In5AsSb4 (I-4)

The starting structure is that of InSb (F-43m), with 1/5 of the Sb replaced by As in one ordered arrangement.

We optimised the atoms and lattice with plane-wave r2SCAN in VASP, keeping the symmetry. We then ran the hybrid HSE06 (VASP) on the result. For comparison we relaxed it with PBEsol (VASP).

Computing times, on virtual CPUs of a shared Intel Xeon server
Method | k-points | One run
r2SCAN (VASP) | 4×4×4 | 3.3 min on 2 CPUs
PBEsol (VASP) | 4×4×4 | 2.8 min on 1 CPU
LAK (VASP) | 4×4×4 | 4.2 min on 4 CPUs
TASK (VASP) | 4×4×4 | 27 min on 1 CPU
HSE06 (VASP) | 2×2×2 | 4.1 min on 4 CPUs
HSE12 (VASP) | 2×2×2 | 5.1 min on 4 CPUs
One run is the wall time to compute the 10-atom cell from scratch, at fixed geometry with those k-points, plus any analysis of its bands, orbitals and charges, which differs between methods.

Spin-orbit coupling is left out of the properties listed below, though the crystal holds Sb. The hardness isn't simulated, but is estimated as 0.151 times the shear modulus, by Teter's empirical rule. In tests on known covalent crystals, that was typically within 20% of the measured hardness, and at times 50% off. It leaves out the hardening of real samples by alloying, dopants and other defects.

{"space_group": "I-4 (No. 82)", "abc_angstrom": [10.222, 10.222, 6.473], "angles": [90, 90, 90], "sites": [["As", "2a", 0, 0, 0], ["In", "8g", 0.192, 0.0954, 0.2353], ["In", "2c", 0, 0.5, 0.25], ["Sb", "8g", 0.2036, 0.6004, 0]]}

Property | Method and value
Band gap (eV) | r2SCAN gives 0.00, HSE06 gives 0.26, PBEsol gives 0.00
Formation energy (eV/atom) | r2SCAN gives −0.267, PBEsol gives −0.093
Volume per atom (Å³) | r2SCAN gives 33.82, PBEsol gives 33.30
Bulk modulus (GPa) | r2SCAN gives 45, PBEsol gives 45
Vickers hardness estimate (GPa) | r2SCAN gives 3.5, PBEsol gives 3.2

It has no band gap in r2SCAN. The machine-learned potential SevenNet-0+D3(BJ) disagrees on the Vickers hardness estimate, giving 1.7 GPa.

At 0 K, PBEsol finds no imaginary vibration at the zone centre.